Relaxed structures: CdHg3STe3

The amount of Sb in CdHg3STe3 was varied, by putting it in place of one Te atom (next to 4 Hg) in cells of 32 and 16 atoms. In each cell the atoms and the lattice relaxed.

CdHg3STe3 (Amm2), relaxed in MS0 (VASP):
{"group": "Amm2", "cell": {"a": 4.5, "b": 8.983, "c": 12.738}, "sites": [["Cd", "2a", 0, 0, 0.4822], ["Hg", "2a", 0, 0, 0.0043], ["Hg", "4e", 0.5, 0.2409, 0.2552], ["S", "2b", 0.5, 0, 0.3743], ["Te", "2b", 0.5, 0, 0.8771], ["Te", "4d", 0, 0.2462, 0.6259]]}

CdHg3STe3 (Amm2), relaxed in LDA (CP2K):
{"group": "Amm2", "cell": {"a": 4.461, "b": 8.932, "c": 12.61}, "sites": [["Cd", "2a", 0, 0, 0.4839], ["Hg", "2a", 0, 0, 0.0019], ["Hg", "4e", 0.5, 0.2323, 0.2574], ["S", "2b", 0.5, 0, 0.3766], ["Te", "2b", 0.5, 0, 0.8729], ["Te", "4d", 0, 0.2456, 0.625]]}

Sb substituting for Te (next to 4 Hg) in CdHg3STe3 (Amm2), 8.33% Sb, relaxed in r2SCAN (our DFT code):
{"group": "Imm2", "cell": {"a": 9.084, "b": 18.011, "c": 12.826}, "sites": [["Cd", "4d", 0, 0.1229, 0.5178], ["Cd", "4d", 0, 0.3734, 0.519], ["Hg", "4c", 0.2315, 0.5, 0.7455], ["Hg", "4c", 0.2483, 0, 0.7336], ["Hg", "4d", 0, 0.124, 0.9985], ["Hg", "4d", 0, 0.3779, 0.996], ["Hg", "8e", 0.2352, 0.2464, 0.7435], ["S", "2a", 0, 0, 0.626], ["S", "2b", 0, 0.5, 0.6241], ["S", "4d", 0, 0.2483, 0.6246], ["Sb", "2b", 0, 0.5, 0.12], ["Te", "2a", 0, 0, 0.1295], ["Te", "4d", 0, 0.2511, 0.1248], ["Te", "8e", 0.2448, 0.1268, 0.374], ["Te", "8e", 0.2458, 0.3771, 0.3777]]}

Sb substituting for Te (next to 4 Hg) in CdHg3STe3 (Amm2), 8.33% Sb, relaxed in PBEsol (our DFT code):
{"group": "Imm2", "cell": {"a": 8.994, "b": 17.838, "c": 12.71}, "sites": [["Cd", "4d", 0, 0.1264, 0.4815], ["Cd", "4d", 0, 0.377, 0.4827], ["Hg", "4c", 0.2317, 0, 0.2551], ["Hg", "4c", 0.2455, 0.5, 0.265], ["Hg", "4d", 0, 0.122, 0.0039], ["Hg", "4d", 0, 0.3756, 0.0013], ["Hg", "8e", 0.2348, 0.2531, 0.2569], ["S", "2a", 0, 0, 0.3756], ["S", "2b", 0, 0.5, 0.3739], ["S", "4d", 0, 0.2516, 0.3752], ["Sb", "2a", 0, 0, 0.8783], ["Te", "2b", 0, 0.5, 0.8708], ["Te", "4d", 0, 0.2487, 0.875], ["Te", "8e", 0.2447, 0.3733, 0.626], ["Te", "8e", 0.2458, 0.123, 0.6226]]}

Sb substituting for Te (next to 4 Hg) in CdHg3STe3 (Amm2), 8.33% Sb, relaxed in MS0 (VASP):
{"group": "Imm2", "cell": {"a": 8.998, "b": 17.913, "c": 12.742}, "sites": [["Cd", "4d", 0, 0.1265, 0.4821], ["Cd", "4d", 0, 0.377, 0.4831], ["Hg", "4c", 0.238, 0, 0.2538], ["Hg", "4c", 0.2491, 0, 0.7622], ["Hg", "4d", 0, 0.1218, 0.0033], ["Hg", "4d", 0, 0.3752, 0.002], ["Hg", "8e", 0.2408, 0.2525, 0.2549], ["S", "2a", 0, 0, 0.3746], ["S", "2b", 0, 0.5, 0.3729], ["S", "4d", 0, 0.2515, 0.374], ["Sb", "2a", 0, 0, 0.8794], ["Te", "2b", 0, 0.5, 0.874], ["Te", "4d", 0, 0.2487, 0.8773], ["Te", "8e", 0.2472, 0.3736, 0.6269], ["Te", "8e", 0.2477, 0.1234, 0.6241]]}

Sb substituting for Te (next to 4 Hg) in CdHg3STe3 (Amm2), 8.33% Sb, relaxed in HSE06 (our DFT code):
{"group": "Imm2", "cell": {"a": 9.076, "b": 17.944, "c": 12.845}, "sites": [["Cd", "4d", 0, 0.1227, 0.5173], ["Cd", "4d", 0, 0.3733, 0.5177], ["Hg", "4c", 0.2331, 0.5, 0.7448], ["Hg", "4c", 0.2491, 0, 0.7343], ["Hg", "4d", 0, 0.1248, 0.9985], ["Hg", "4d", 0, 0.3779, 0.9949], ["Hg", "8e", 0.2359, 0.2466, 0.7441], ["S", "2a", 0, 0, 0.6266], ["S", "2b", 0, 0.5, 0.6249], ["S", "4d", 0, 0.2483, 0.6256], ["Sb", "2b", 0, 0.5, 0.1207], ["Te", "2a", 0, 0, 0.1286], ["Te", "4d", 0, 0.2518, 0.1253], ["Te", "8e", 0.245, 0.1265, 0.3737], ["Te", "8e", 0.2468, 0.3769, 0.3778]]}

Sb substituting for Te (next to 4 Hg) in CdHg3STe3 (Amm2), 8.33% Sb, relaxed in LDA (CP2K):
{"group": "Imm2", "cell": {"a": 8.934, "b": 17.748, "c": 12.637}, "sites": [["Cd", "4d", 0, 0.1229, 0.516], ["Cd", "4d", 0, 0.3735, 0.5172], ["Hg", "4c", 0.2298, 0.5, 0.7448], ["Hg", "4c", 0.2441, 0, 0.7351], ["Hg", "4d", 0, 0.1243, 0.0002], ["Hg", "4d", 0, 0.3786, 0.9975], ["Hg", "8e", 0.2334, 0.2469, 0.7427], ["S", "2a", 0, 0, 0.6261], ["S", "2b", 0, 0.5, 0.6237], ["S", "4d", 0, 0.2484, 0.6243], ["Sb", "2b", 0, 0.5, 0.1233], ["Te", "2a", 0, 0, 0.1307], ["Te", "4d", 0, 0.2515, 0.1257], ["Te", "8e", 0.2455, 0.1267, 0.3739], ["Te", "8e", 0.2465, 0.3769, 0.3772]]}

Sb substituting for Te (next to 4 Hg) in CdHg3STe3 (Amm2), 16.7% Sb, relaxed in r2SCAN (our DFT code):
16
Lattice="-8.9869 0 0 4.4935 -4.5562 6.3826 -4.4935 4.5562 6.3826" pbc="T T T"
Hg -8.977 0 0.025
Hg -4.504 0 0.025
Hg -6.74 -2.136 3.207
Hg -6.74 2.136 3.207
Hg -2.247 -2.241 3.429
Hg -2.247 2.241 3.429
S -6.74 0 4.757
S -2.247 0 4.785
Cd -4.492 0 6.14
Cd -0.001 0 6.14
Te -4.546 -2.238 7.962
Te 0.052 -2.238 7.962
Te -8.935 2.238 7.962
Te -4.546 2.238 7.962
Te -2.247 0 11.127
Sb -6.74 0 11.237

Sb substituting for Te (next to 4 Hg) in CdHg3STe3 (Amm2), 16.7% Sb, relaxed in PBEsol (our DFT code):
16
Lattice="-8.8996 0 0 4.4498 -4.5128 6.3238 -4.4498 4.5128 6.3238" pbc="T T T"
Hg -8.883 0 0.025
Hg -4.467 0 0.025
Hg -6.675 -2.117 3.193
Hg -6.675 2.117 3.193
Hg -2.225 -2.196 3.38
Hg -2.225 2.196 3.38
S -6.675 0 4.713
S -2.225 0 4.742
Cd -4.45 0 6.092
Cd 0 0 6.092
Te -4.497 -2.216 7.89
Te 0.047 -2.216 7.89
Te -8.852 2.216 7.89
Te -4.497 2.216 7.89
Te -2.225 0 11.03
Sb -6.675 0 11.108

Sb substituting for Te (next to 4 Hg) in CdHg3STe3 (Amm2), 16.7% Sb, relaxed in MS0 (VASP):
16
Lattice="-8.9383 0 0 4.4692 -4.5134 6.3415 -4.4692 4.5134 6.3415" pbc="T T T"
Hg -8.904 0 0.027
Hg -4.503 0 0.027
Hg -6.704 -2.182 3.187
Hg -6.704 2.182 3.187
Hg -2.235 -2.241 3.351
Hg -2.235 2.241 3.351
S -6.704 0 4.714
S -2.235 0 4.739
Cd -8.937 0 6.114
Cd -4.471 0 6.114
Te -4.509 -2.237 7.928
Te 0.04 -2.237 7.928
Te -8.898 2.237 7.928
Te -4.509 2.237 7.928
Sb -6.704 0 11.15
Te -2.235 0 11.11

Sb substituting for Te (next to 4 Hg) in CdHg3STe3 (Amm2), 16.7% Sb, relaxed in HSE06 (our DFT code):
16
Lattice="-8.9243 0 0 4.4621 -4.5593 6.3973 -4.4621 4.5593 6.3973" pbc="T T T"
Hg -8.919 0 0.037
Hg -4.467 0 0.037
Hg -6.693 -2.141 3.203
Hg -6.693 2.141 3.203
Hg -2.231 -2.253 3.438
Hg -2.231 2.253 3.438
S -6.693 0 4.762
S -2.231 0 4.792
Cd -4.455 0 6.176
Cd -0.007 0 6.176
Te -4.514 -2.249 7.978
Te 0.052 -2.249 7.978
Te -8.872 2.249 7.978
Te -4.514 2.249 7.978
Te -2.231 0 11.139
Sb -6.693 0 11.248

Sb substituting for Te (next to 4 Hg) in CdHg3STe3 (Amm2), 16.7% Sb, relaxed in LDA (CP2K):
16
Lattice="-8.8587 0 0 4.4294 -4.4851 6.2816 -4.4294 4.4851 6.2816" pbc="T T T"
Hg -8.836 0 0.005
Hg -4.453 0 0.005
Hg -6.644 -2.087 3.181
Hg -6.644 2.087 3.181
Hg -2.215 -2.171 3.356
Hg -2.215 2.171 3.356
S -6.644 0 4.691
S -2.215 0 4.709
Cd -4.425 0 6.07
Cd -0.004 0 6.07
Te -4.474 -2.21 7.839
Te 0.045 -2.21 7.839
Te -8.814 2.21 7.839
Te -4.474 2.21 7.839
Te -2.215 0 10.945
Sb -6.644 0 11.016
